Relaxed structures: Sc2In3GaN6

Films of Sc2In3GaN6 with (100) faces were cut to different thicknesses. Each has the bulk's composition, and bare surfaces. Indices refer to the conventional cell of the ordered crystal (C2/m). The in-plane lattice was held at the bulk's, and all atoms relaxed.

Sc2In3GaN6 (C2/m), relaxed in r2SCAN:
{"group": "C2/m", "cell": {"a": 10.108, "b": 4.557, "c": 6.432, "beta": 108.24}, "sites": [["Ga", "2c", 0, 0, 0.5], ["In", "2a", 0, 0, 0], ["In", "4i", 0.1666, 0.5, 0.8277], ["N", "2b", 0, 0.5, 0], ["N", "2d", 0, 0.5, 0.5], ["N", "4i", 0.1613, 0, 0.3498], ["N", "4i", 0.1633, 0, 0.8208], ["Sc", "4i", 0.1642, 0.5, 0.3374]]}

Sc2In3GaN6 (C2/m), relaxed in PBEsol:
{"group": "C2/m", "cell": {"a": 10.08, "b": 4.542, "c": 6.415, "beta": 108.25}, "sites": [["Ga", "2c", 0, 0, 0.5], ["In", "2a", 0, 0, 0], ["In", "4i", 0.167, 0.5, 0.8275], ["N", "2b", 0, 0.5, 0], ["N", "2d", 0, 0.5, 0.5], ["N", "4i", 0.1618, 0, 0.3514], ["N", "4i", 0.1632, 0, 0.8204], ["Sc", "4i", 0.1639, 0.5, 0.3375]]}

The (100) surface of Sc2In3GaN6 (C2/m), 4.8 Å film, relaxed in r2SCAN:
12
Lattice="4.5569 0 0 0 6.4325 0 0 0 16.1975" pbc="T T F"
In 0 0.075 6.357
N 2.278 0.101 6.621
N 2.278 3.112 6.684
Sc 0 3.207 6.761
N 0 1.633 8.099
Ga 2.278 1.633 8.099
N 0 4.85 8.099
In 2.278 4.85 8.099
Sc 0 0.06 9.436
N 2.278 0.154 9.514
N 2.278 3.165 9.577
In 0 3.192 9.84

The (100) surface of Sc2In3GaN6 (C2/m), 4.8 Å film, relaxed in PBEsol:
12
Lattice="4.5418 0 0 0 6.4155 0 0 0 16.1975" pbc="T T F"
In 0 0.076 6.353
N 2.271 0.106 6.621
N 2.271 3.103 6.674
Sc 0 3.202 6.774
N 0 1.629 8.099
Ga 2.271 1.629 8.099
N 0 4.837 8.099
In 2.271 4.837 8.099
Sc 0 0.056 9.424
N 2.271 0.155 9.524
N 2.271 3.152 9.576
In 0 3.182 9.844

The (100) surface of Sc2In3GaN6 (C2/m), 9.6 Å film, relaxed in r2SCAN:
24
Lattice="4.5569 0 0 0 6.4325 0 0 0 20.9842" pbc="T T F"
In 0 6.295 6.457
N 2.278 2.902 6.638
N 2.278 6.302 6.569
Sc 0 3.013 6.702
Ga 2.278 1.378 7.865
N 0 1.466 8.032
In 2.278 4.624 7.989
N 0 4.693 7.978
N 2.278 0.202 9.633
Sc 0 0.011 9.726
In 0 3.134 9.755
N 2.278 3.279 9.807
N 0 4.838 11.177
In 2.278 4.982 11.229
Sc 2.278 1.672 11.258
N 0 1.482 11.351
N 2.278 0.217 12.952
N 2.278 3.423 13.006
In 0 3.492 12.995
Ga 0 0.306 13.119
Sc 2.278 5.103 14.282
N 0 5.214 14.346
N 0 1.814 14.415
In 2.278 1.821 14.527

The (100) surface of Sc2In3GaN6 (C2/m), 9.6 Å film, relaxed in PBEsol:
24
Lattice="4.5418 0 0 0 6.4155 0 0 0 20.9842" pbc="T T F"
In 0 6.298 6.459
N 2.271 2.91 6.64
N 2.271 6.302 6.579
Sc 0 3.024 6.726
Ga 2.271 1.394 7.882
N 0 1.476 8.047
In 2.271 4.627 7.996
N 0 4.701 7.991
N 2.271 0.217 9.638
Sc 0 0.011 9.722
In 0 3.118 9.76
N 2.271 3.271 9.808
N 0 4.824 11.176
In 2.271 4.977 11.224
N 0 1.463 11.347
Sc 2.271 1.668 11.262
N 2.271 0.204 12.937
N 2.271 3.394 12.993
In 0 3.468 12.988
Ga 0 0.285 13.102
Sc 2.271 5.071 14.258
N 0 5.185 14.344
N 0 1.793 14.405
In 2.271 1.797 14.525

The (100) surface of Sc2In3GaN6 (C2/m), 14.4 Å film, relaxed in r2SCAN:
36
Lattice="4.5569 0 0 0 6.4325 0 0 0 25.771" pbc="T T F"
In 0 6.318 6.433
N 2.278 2.941 6.64
N 2.278 6.323 6.552
Sc 0 3.049 6.7
Ga 2.278 1.403 7.85
N 0 1.49 8.009
N 0 4.722 8.016
In 2.278 4.667 7.998
N 2.278 0.197 9.585
Sc 0 0.031 9.676
In 0 3.167 9.727
N 2.278 3.305 9.792
N 0 1.53 11.298
Sc 2.278 1.643 11.267
In 2.278 4.924 11.291
N 0 4.97 11.334
Ga 0 0.05 12.885
N 2.278 0.05 12.885
In 0 3.267 12.885
N 2.278 3.267 12.885
N 0 1.563 14.437
In 2.278 1.609 14.48
Sc 2.278 4.89 14.504
N 0 5.003 14.473
N 2.278 3.229 15.979
In 0 3.366 16.044
Sc 0 0.07 16.095
N 2.278 6.336 16.186
N 0 1.811 17.755
In 2.278 1.866 17.773
N 0 5.043 17.762
Ga 2.278 5.13 17.921
Sc 0 3.485 19.071
N 2.278 3.593 19.131
N 2.278 0.211 19.219
In 0 0.215 19.338

The (100) surface of Sc2In3GaN6 (C2/m), 14.4 Å film, relaxed in PBEsol:
36
Lattice="4.5418 0 0 0 6.4155 0 0 0 25.771" pbc="T T F"
In 0 6.321 6.446
N 2.271 2.945 6.646
N 2.271 6.323 6.574
Sc 0 3.056 6.729
Ga 2.271 1.421 7.879
N 0 1.498 8.034
N 0 4.725 8.033
In 2.271 4.666 8.01
N 2.271 0.207 9.604
Sc 0 0.026 9.684
In 0 3.15 9.739
N 2.271 3.287 9.794
N 0 1.509 11.307
Sc 2.271 1.632 11.278
N 0 4.948 11.33
In 2.271 4.912 11.288
Ga 0 0.05 12.885
N 2.271 0.05 12.885
In 0 3.258 12.885
N 2.271 3.258 12.885
N 0 1.568 14.441
In 2.271 1.604 14.483
Sc 2.271 4.884 14.493
N 0 5.007 14.464
N 2.271 3.229 15.977
In 0 3.366 16.032
Sc 0 0.074 16.087
N 2.271 6.309 16.167
N 0 1.791 17.737
N 0 5.018 17.737
In 2.271 1.85 17.761
Ga 2.271 5.095 17.892
Sc 0 3.46 19.042
N 2.271 3.571 19.125
N 2.271 0.193 19.197
In 0 0.195 19.325
